Relaxed structures: ZrMo2VS8

In ZrMo2VS8, one Mo atom in 4 was replaced by Sc, In or W. All runs used one cell of 24 atoms, in which the atoms and the lattice relaxed.

ZrMo2VS8 (Imm2), spin-polarized, relaxed in r2SCAN+D3(BJ):
{"group": "Imm2", "cell": {"a": 3.268, "b": 24.304, "c": 5.668}, "sites": [["Mo", "4d", 0, 0.2501, 0.6659], ["S", "4d", 0, 0.0615, 0.6872], ["S", "4d", 0, 0.1874, 0.3332], ["S", "4d", 0, 0.3124, 0.3321], ["S", "4d", 0, 0.4341, 0.6503], ["V", "2b", 0, 0.5, 0.3376], ["Zr", "2a", 0, 0, 0.3253]]}

ZrMo2VS8 (Imm2), spin-polarized, relaxed in rVV10:
{"group": "Imm2", "cell": {"a": 3.312, "b": 24.45, "c": 5.743}, "sites": [["Mo", "4d", 0, 0.2501, 0.6653], ["S", "4d", 0, 0.062, 0.6877], ["S", "4d", 0, 0.1868, 0.3326], ["S", "4d", 0, 0.313, 0.3314], ["S", "4d", 0, 0.4339, 0.6508], ["V", "2b", 0, 0.5, 0.3379], ["Zr", "2a", 0, 0, 0.3267]]}

Sc substituting for Mo in ZrMo2VS8 (Imm2), 1 in 4, spin-polarized, relaxed in r2SCAN+D3(BJ):
24
Lattice="-6.6668 -0.0007 -0.0015 -3.3321 0.0023 5.7876 -1.6665 12.0062 -2.8882" pbc="T T T"
V -6.668 12.001 -1.941
V -3.333 12.003 -1.939
S -8.335 10.519 -1.079
S -5 10.525 -1.076
Mo -5.047 6.005 -0.932
Mo -1.618 6.005 -0.93
S -8.256 4.478 0.925
S -5.076 4.479 0.925
S -8.255 7.545 0.915
S -5.078 7.545 0.915
Zr -8.333 11.991 1.014
S -6.668 1.473 1.813
S -3.334 1.479 1.812
Mo -6.666 6.01 1.868
Sc -3.332 6.019 1.932
S -10.003 10.425 2.038
S -6.662 10.43 2.044
Zr -3.332 0.003 3.903
S -9.998 4.478 3.945
S -6.664 4.534 3.852
S -6.664 7.479 3.86
S -9.998 7.54 3.958
S -8.328 1.568 4.925
S -5.005 1.569 4.927

Sc substituting for Mo in ZrMo2VS8 (Imm2), 1 in 4, spin-polarized, relaxed in rVV10:
24
Lattice="-6.7526 -0.0003 -0.0002 -3.3761 0.0005 5.8611 -1.688 12.0244 -2.9285" pbc="T T T"
V -6.752 12.022 -1.976
S -8.442 10.52 -1.106
S -5.063 10.528 -1.102
Mo -5.106 6.012 -0.941
Mo -1.646 6.012 -0.941
S -8.368 4.47 0.948
S -5.136 4.47 0.948
S -8.366 7.568 0.936
S -5.139 7.568 0.936
V -1.689 0.007 0.953
Zr -8.44 11.997 1.01
S -6.752 1.492 1.83
S -3.377 1.501 1.829
Mo -6.753 6.017 1.91
Sc -3.376 6.027 1.963
S -10.134 10.426 2.056
S -6.746 10.433 2.063
Zr -3.376 0.004 3.939
S -6.752 4.515 3.909
S -6.752 7.51 3.918
S -10.129 4.468 3.996
S -10.129 7.563 4.011
S -8.433 1.58 4.982
S -5.072 1.583 4.981

In substituting for Mo in ZrMo2VS8 (Imm2), 1 in 4, spin-polarized, relaxed in r2SCAN+D3(BJ):
24
Lattice="-6.7008 -0.0002 -0.0003 -3.3502 0.0017 5.8224 -1.6754 12.0352 -2.9064" pbc="T T T"
V -6.702 12.031 -1.955
S -6.7 7.584 -1.789
S -8.38 10.552 -1.091
S -5.023 10.565 -1.088
Mo -5.083 6.007 -0.932
Mo -1.618 6.008 -0.932
S -8.274 4.467 0.915
S -5.127 4.467 0.915
S -8.26 7.588 0.902
S -5.141 7.588 0.902
V -1.675 0.01 0.951
Zr -8.377 12.007 1.013
S -6.7 1.471 1.824
S -3.352 1.485 1.822
Mo -6.7 6.017 1.888
In -3.35 6.066 1.945
S -10.058 10.452 2.047
S -6.694 10.467 2.058
Zr -3.35 0.004 3.921
S -6.7 4.543 3.884
S -6.701 7.479 3.894
S -10.051 4.464 3.994
S -5.034 1.563 4.949
S -8.368 1.557 4.951

In substituting for Mo in ZrMo2VS8 (Imm2), 1 in 4, spin-polarized, relaxed in rVV10:
24
Lattice="-6.7918 -0.0004 -0.0002 -3.3957 -0.001 5.8975 -1.6977 12.0524 -2.9493" pbc="T T T"
V -6.792 12.048 -1.989
S -6.792 7.612 -1.805
S -8.492 10.552 -1.116
S -5.091 10.567 -1.111
Mo -5.143 6.013 -0.948
Mo -1.649 6.013 -0.948
S -8.383 4.453 0.93
S -5.2 4.454 0.931
S -8.361 7.617 0.907
S -5.223 7.617 0.907
V -1.697 0.017 0.961
Zr -8.49 12.014 1.015
S -6.79 1.488 1.848
S -3.398 1.506 1.846
Mo -6.792 6.02 1.913
In -3.396 6.081 1.974
S -10.195 10.449 2.064
S -6.782 10.468 2.078
S -6.791 4.522 3.93
S -6.792 7.505 3.941
Zr -3.395 0.005 3.965
S -10.188 4.448 4.057
S -8.479 1.567 5.015
S -5.104 1.576 5.011

W substituting for Mo in ZrMo2VS8 (Imm2), 1 in 4, spin-polarized, relaxed in r2SCAN+D3(BJ):
24
Lattice="-6.5352 0 -0.0004 -3.2673 0 5.6663 -1.634 12.1659 -2.8333" pbc="T T T"
S -8.17 10.67 -1.062
S -4.902 10.671 -1.061
Mo -4.895 6.08 -0.943
Mo -1.64 6.08 -0.943
V -4.902 0 0.92
V -1.634 0 0.92
S -8.175 7.604 0.949
S -4.896 7.604 0.949
S -8.175 4.565 0.955
S -4.896 4.565 0.955
S -6.535 1.495 1.772
S -3.268 1.495 1.772
Mo -6.535 6.086 1.901
W -3.268 6.086 1.894
S -9.803 10.565 1.981
S -6.535 10.565 1.981
Zr -6.535 -0.001 3.822
Zr -3.267 0 3.823
S -9.803 4.562 3.772
S -6.535 4.559 3.779
S -9.803 7.601 3.778
S -6.535 7.604 3.785
S -8.168 1.601 4.814
S -4.901 1.601 4.814

W substituting for Mo in ZrMo2VS8 (Imm2), 1 in 4, spin-polarized, relaxed in rVV10:
24
Lattice="-6.622 0 0.0004 -3.3114 0.0001 5.742 -1.6552 12.2373 -2.8704" pbc="T T T"
S -8.277 10.722 -1.079
S -4.965 10.723 -1.079
Mo -4.96 6.115 -0.951
Mo -1.662 6.115 -0.951
V -4.966 0 0.93
V -1.655 0.001 0.929
S -8.283 4.577 0.974
S -4.962 4.577 0.973
S -8.283 7.664 0.967
S -4.961 7.664 0.966
Zr -8.278 12.236 0.994
S -6.621 1.515 1.792
S -3.311 1.515 1.792
Mo -6.622 6.122 1.932
W -3.311 6.122 1.924
S -9.934 10.62 2.005
S -6.622 10.62 2.005
S -9.933 4.573 3.828
S -6.622 4.571 3.834
S -9.933 7.66 3.835
S -6.622 7.663 3.841
Zr -3.312 0.001 3.864
S -8.277 1.618 4.875
S -4.967 1.618 4.874
